Magnetic moments of Nb4Mo6Mn5 (P42/mnm)

The starting structure is that of Mo2Ru (P42/mnm), with Ru replaced by Mn, and the Mo on one of its sites replaced by Nb.

VASP relaxed the atoms and the lattice in PBE, with PBE PAW potentials (Mn_pv, Nb_pv, Mo_pv), a 520 eV cutoff, Gaussian smearing of 0.1 eV and 3×3×5 k-points along the computed cell's own vectors. The spins are collinear and spin–orbit coupling is left out, so no moment has an orbital part. An atom's moment is the part within a sphere round it, so the atoms' moments needn't add up to the cell's. In a test, such moments on V to Ni lay typically 0.2 to 0.4 μB from measured ordered moments. In a test, a search of spin orders like the one below ended with antiparallel spins for three in four known antiferromagnets, and with parallel ones for seven in eight ferromagnets.

Computing times, on virtual CPUs of a shared Intel Xeon server
Method | k-points | Work | Runs | Total CPU time
PBE (VASP) | 3×3×5 | 1 cell of 30 atoms, relaxed | 5 | 10 h
A total includes any relaxation, mostly from another method's geometry, and further runs for band edges, spin states, other properties or references, whose cells and meshes can differ.

The PBE formation energy is against the pure elements, each relaxed by the same method, and has no fitted corrections. In a test on known compounds, such values lay typically 0.05 eV per atom from measured enthalpies, and over 0.18 in one case of ten.

The crystal is tetragonal (P42/mnm). Its 30-atom cell in POSCAR format:
Nb4Mo6Mn5
1.0
9.4992 0 0
0 9.4992 0
0 0 4.9465
Mn Nb Mo
10 8 12
Direct
0.5 0.5 0.5
0 0 0
0.4279 0.2538 0.5
0.5721 0.7462 0.5
0.0721 0.7538 0
0.9279 0.2462 0
0.2538 0.4279 0.5
0.7462 0.5721 0.5
0.7538 0.0721 0
0.2462 0.9279 0
0.3687 0.9607 0.5
0.6313 0.0393 0.5
0.1313 0.4607 0
0.8687 0.5393 0
0.9607 0.3687 0.5
0.0393 0.6313 0.5
0.4607 0.1313 0
0.5393 0.8687 0
0.1009 0.8991 0.5
0.8991 0.1009 0.5
0.3991 0.3991 0
0.6009 0.6009 0
0.3205 0.6795 0.2505
0.6795 0.3205 0.2505
0.1795 0.1795 0.7505
0.8205 0.8205 0.7505
0.6795 0.3205 0.7495
0.3205 0.6795 0.7495
0.8205 0.8205 0.2495
0.1795 0.1795 0.2495

Spin moments in μB, in the same order of atoms:
PBE: 1.06 −1.06 −0.26 −0.26 0.26 0.26 −0.26 −0.26 0.26 0.26 0.00 0.00 0.00 0.00 0.00 0.00 0.00 0.00 0.01 0.01 −0.01 −0.01 0.02 0.02 −0.02 −0.02 0.02 0.02 −0.02 −0.02

Net spin moment of the 30-atom cell: PBE gives 0.00 μB
Formation energy: PBE gives 0.028 eV/atom
Volume: PBE gives 14.88 Å³ per atom

In PBE the state given has antiparallel spins that cancel, and no gap or one of under 0.1 eV. Its spins started with sizes of 4 μB on some of the Mn. The crystal was first relaxed from a start with parallel spins, and one other pattern of signs was then tried at that geometry. That lay 1 meV per atom of Mn below the first state, so it was relaxed in its turn and is the one given. The first had parallel spins, with a net moment of 3.54 μB for this cell. So small a difference leaves the true order open. The relaxation kept the symmetry of the atoms and their starting spins. Any distortions of under 0.02 Å were then averaged out.

As the formation energy is positive, the crystal is unstable against its elements in this method.